Relaxed structures: GaAs

A uniaxial stress strained GaAs along [110]. Positive strain is tensile. The atoms and the rest of the lattice relaxed, so that the only stress is the imposed one.

GaAs (F-43m), -0.8% uniaxial strain along [110], relaxed in PBE (ABINIT):
{"group": "Imm2", "cell": {"a": 4.031, "b": 4.065, "c": 5.766}, "sites": [["As", "2b", 0, 0.5, 0.7505], ["Ga", "2a", 0, 0, 0.9995]]}

GaAs (F-43m), +0.8% uniaxial strain along [110], relaxed in PBE (ABINIT):
{"group": "Imm2", "cell": {"a": 4.063, "b": 4.096, "c": 5.728}, "sites": [["As", "2b", 0, 0.5, 0.2495], ["Ga", "2a", 0, 0, 0.0005]]}

GaAs (F-43m), +1.6% uniaxial strain along [110], relaxed in PBE (ABINIT):
{"group": "Imm2", "cell": {"a": 4.063, "b": 4.129, "c": 5.71}, "sites": [["As", "2b", 0, 0.5, 0.751], ["Ga", "2a", 0, 0, 0.999]]}

GaAs (F-43m), +1.6% uniaxial strain along [110], other dimensions held, relaxed in PBE (ABINIT):
{"group": "Imm2", "cell": {"a": 4.064, "b": 4.129, "c": 5.747}, "sites": [["As", "2b", 0, 0.5, 0.249], ["Ga", "2a", 0, 0, 0.001]]}
